Relaxed structures: Mn2Rh9Ni

In Mn2Rh9Ni, one Ni atom in 4 was replaced by Co or Au. All runs used one cell of 48 atoms, in which the atoms and the lattice relaxed.

Mn2Rh9Ni (P4/mmm), spin-polarized, relaxed in r2SCAN (doubtful):
{"group": "P4/mmm", "cell": {"a": 3.78, "c": 11.356}, "sites": [["Mn", "2g", 0, 0, 0.3313], ["Ni", "1a", 0, 0, 0], ["Rh", "1c", 0.5, 0.5, 0], ["Rh", "2e", 0, 0.5, 0.5], ["Rh", "2h", 0.5, 0.5, 0.3319], ["Rh", "4i", 0, 0.5, 0.1629]]}

Mn2Rh9Ni (P4/mmm), spin-polarized, relaxed in PBEsol (doubtful):
{"group": "P4/mmm", "cell": {"a": 3.733, "c": 11.184}, "sites": [["Mn", "2g", 0, 0, 0.331], ["Ni", "1a", 0, 0, 0], ["Rh", "1c", 0.5, 0.5, 0], ["Rh", "2e", 0, 0.5, 0.5], ["Rh", "2h", 0.5, 0.5, 0.3333], ["Rh", "4i", 0, 0.5, 0.1672]]}

Co substituting for Ni in Mn2Rh9Ni (P4/mmm), 1 in 4, spin-polarized, relaxed in r2SCAN (doubtful):
{"group": "I4/mmm", "cell": {"a": 7.558, "c": 22.748}, "sites": [["Co", "2a", 0, 0, 0], ["Mn", "4e", 0, 0, 0.1647], ["Mn", "4e", 0, 0, 0.3346], ["Mn", "8g", 0, 0.5, 0.1666], ["Ni", "2b", 0, 0, 0.5], ["Ni", "4c", 0, 0.5, 0], ["Rh", "8h", 0.2494, 0.2494, 0.5], ["Rh", "16m", 0.2498, 0.2498, 0.166], ["Rh", "16n", 0, 0.2497, 0.2499], ["Rh", "16n", 0, 0.2502, 0.4186], ["Rh", "16n", 0, 0.2505, 0.0814]]}

Co substituting for Ni in Mn2Rh9Ni (P4/mmm), 1 in 4, spin-polarized, relaxed in PBEsol (doubtful):
{"group": "I4/mmm", "cell": {"a": 7.468, "c": 22.375}, "sites": [["Co", "2a", 0, 0, 0], ["Mn", "4e", 0, 0, 0.1655], ["Mn", "4e", 0, 0, 0.3345], ["Mn", "8g", 0, 0.5, 0.166], ["Ni", "2b", 0, 0, 0.5], ["Ni", "4c", 0, 0.5, 0], ["Rh", "8h", 0.2494, 0.2494, 0], ["Rh", "16m", 0.2495, 0.2495, 0.1665], ["Rh", "16n", 0, 0.2492, 0.0833], ["Rh", "16n", 0, 0.2498, 0.2501], ["Rh", "16n", 0, 0.2502, 0.4166]]}

Au substituting for Ni in Mn2Rh9Ni (P4/mmm), 1 in 4, spin-polarized, relaxed in r2SCAN (doubtful):
{"group": "I4/mmm", "cell": {"a": 7.586, "c": 22.778}, "sites": [["Au", "2a", 0, 0, 0], ["Mn", "4e", 0, 0, 0.1655], ["Mn", "4e", 0, 0, 0.3337], ["Mn", "8g", 0, 0.5, 0.1665], ["Ni", "2b", 0, 0, 0.5], ["Ni", "4c", 0, 0.5, 0], ["Rh", "8h", 0.2449, 0.2449, 0.5], ["Rh", "16m", 0.249, 0.249, 0.3335], ["Rh", "16n", 0, 0.2493, 0.4181], ["Rh", "16n", 0, 0.25, 0.2497], ["Rh", "16n", 0, 0.2559, 0.0836]]}

Au substituting for Ni in Mn2Rh9Ni (P4/mmm), 1 in 4, spin-polarized, relaxed in PBEsol (doubtful):
{"group": "I4/mmm", "cell": {"a": 7.487, "c": 22.449}, "sites": [["Au", "2a", 0, 0, 0], ["Mn", "4e", 0, 0, 0.1657], ["Mn", "4e", 0, 0, 0.3339], ["Mn", "8g", 0, 0.5, 0.1661], ["Ni", "2b", 0, 0, 0.5], ["Ni", "4c", 0, 0.5, 0], ["Rh", "8h", 0.2447, 0.2447, 0.5], ["Rh", "16m", 0.2491, 0.2491, 0.3328], ["Rh", "16n", 0, 0.2491, 0.4158], ["Rh", "16n", 0, 0.2501, 0.2499], ["Rh", "16n", 0, 0.2552, 0.0856]]}
